Relaxed structures: KNaGe2As2

The outermost plane of Na on both faces of a (11-20) film of KNaGe2As2 was replaced by Li, Ag or In. The film has 24 atoms in its cell. They relaxed, at the in-plane lattice that an earlier step gave it.

A (11-20) film of KNaGe2As2, about 8 Å thick, relaxed in PBEsol (GPAW):
24
Lattice="11.878 0 0 0 6.6115 0 0 0 18.7263" pbc="T T F"
K 11.838 3.121 5.809
Na 6.068 1.21 6.118
As 8.407 3.237 6.249
Ge 8.296 5.629 6.174
As 3.142 1.059 6.69
Ge 3.983 5.541 7.616
K 11.851 0.171 8.076
As 1.795 4.324 8.164
Ge 9.438 2.359 8.327
Na 6.313 4.012 8.327
As 8.324 0.075 8.385
Ge 3.033 2.32 8.754
Ge 3.033 5.625 9.972
As 8.324 3.381 10.341
Na 6.313 0.707 10.4
Ge 9.438 5.665 10.399
As 1.795 1.018 10.563
K 11.851 3.477 10.651
Ge 3.983 2.236 11.11
As 3.142 4.365 12.036
As 8.407 6.542 12.477
Ge 8.296 2.323 12.552
Na 6.068 4.516 12.608
K 11.838 6.426 12.917

A (11-20) film of KNaGe2As2, about 8 Å thick, with Li for the outermost Na, relaxed in PBEsol (GPAW):
24
Lattice="11.878 0 0 0 6.6115 0 0 0 20.1114" pbc="T T F"
Li 5.999 1.2 6.604
K 10.64 4.107 6.797
Ge 7 5.228 7.297
As 3.587 0.976 7.408
As 7.68 2.88 7.41
Ge 4.527 5.572 8.413
K 0.521 0.515 8.712
As 2.305 4.34 8.731
As 8.926 6.168 8.739
Ge 9.43 2.079 9.024
Ge 3.442 2.295 9.425
Na 6.551 1.003 9.811
Na 6.551 4.309 10.301
Ge 3.442 5.601 10.686
Ge 9.43 5.385 11.087
As 2.305 1.034 11.381
As 8.926 2.863 11.372
K 0.521 3.821 11.399
Ge 4.527 2.266 11.698
As 3.587 4.281 12.703
As 7.68 6.186 12.701
Ge 7 1.923 12.814
K 10.64 0.801 13.314
Li 5.999 4.506 13.508

A (11-20) film of KNaGe2As2, about 8 Å thick, with Ag for the outermost Na, relaxed in PBEsol (GPAW):
24
Lattice="11.878 0 0 0 6.6115 0 0 0 20.1114" pbc="T T F"
K 10.862 4.114 6.857
Ag 5.79 1.818 7.246
As 7.93 3.013 7.227
Ge 7.01 5.35 7.245
As 3.505 0.883 7.411
Ge 4.502 5.484 8.387
As 2.263 4.269 8.704
As 8.91 6.188 8.749
K 0.448 0.458 8.779
Ge 9.442 2.074 9.036
Ge 3.386 2.219 9.453
Na 6.562 3.8 9.909
Na 6.562 0.494 10.202
Ge 3.386 5.524 10.658
Ge 9.442 5.379 11.075
K 0.448 3.764 11.333
As 2.263 0.963 11.407
As 8.91 2.882 11.363
Ge 4.502 2.178 11.724
As 3.505 4.189 12.701
Ge 7.01 2.045 12.867
Ag 5.79 5.124 12.865
As 7.93 6.319 12.884
K 10.862 0.808 13.255

A (11-20) film of KNaGe2As2, about 8 Å thick, with In for the outermost Na, relaxed in PBEsol (GPAW):
24
Lattice="11.878 0 0 0 6.6115 0 0 0 20.1114" pbc="T T F"
K 11.285 3.623 6.405
As 8.074 3.256 6.884
In 6.474 0.951 6.988
Ge 8.59 5.774 6.967
As 3.709 0.995 7.389
Ge 4.205 5.431 8.447
K 11.618 0.184 8.856
Ge 9.339 2.532 8.913
As 1.881 4.369 8.898
Na 6.034 3.314 9.059
As 8.167 0.316 9.236
Ge 3.113 2.312 9.403
Ge 3.113 5.618 10.708
As 8.167 3.621 10.875
Na 6.034 0.008 11.052
As 1.881 1.063 11.213
Ge 9.339 5.838 11.199
K 11.618 3.49 11.255
Ge 4.205 2.125 11.664
As 3.709 4.301 12.722
Ge 8.59 2.469 13.144
In 6.474 4.257 13.123
As 8.074 6.562 13.228
K 11.285 0.317 13.707
